Cs2Li3I5 (C2/m)

The starting structure is Materials Project mp-1080534.

The geometry is from HSE06 (our DFT code, 420 eV cutoff) under symmetry constraints. Values from the machine-learned potential MACE-MPA-0 and PBEsol (our DFT code) follow a separate relaxation.

Computing times, on virtual CPUs of a shared Intel Xeon server
Method | k-points | One run
HSE06 (our DFT code) | 5×5×5 | 1.8 min on 8 CPUs
PBEsol (our DFT code) | 5×5×5 | 2.6 min on 1 CPU
r2SCAN (our DFT code) | 5×5×5 | 4.1 min on 1 CPU
r2SCAN+D4 (our DFT code) | 5×5×5 | 98 s on 1 CPU
HSE12 (VASP) | 3×3×3 | not given
MACE-MPA-0 | n/a | under 1 s on 1 CPU
One run is the wall time to compute the 10-atom cell from scratch, at fixed geometry with those k-points, plus any analysis of its bands, orbitals and charges, which differs between methods.

The formation energy's elemental references include the I2 molecule.

Property | HSE06 | MACE-MPA-0 | PBEsol
Formation energy (eV/atom) | −1.554 | −1.481 | −1.514
Bulk modulus (GPa) | n/a | 10 | 12
Shear modulus (GPa) | n/a | 6 | 6

At 0 K, PBEsol finds no imaginary vibration at the zone centre, though MACE-MPA-0 finds a vibration that is very soft or unstable.

The crystal is monoclinic, C2/m (No. 12), with a = 16.835 Å, b = 4.735 Å, c = 11.047 Å, β = 115.2°. Its sites are Li 2a (0, 0, 0), 4i (0.5490, 0, 0.2915); I 2d (0, 1/2, 1/2), 4i (0.1355, 0, 0.2954), 4i (0.3990, 0, 0.0619); Cs 4i (0.1849, 0, 0.7285). Cs has 7 I at 3.87 to 3.97 Å.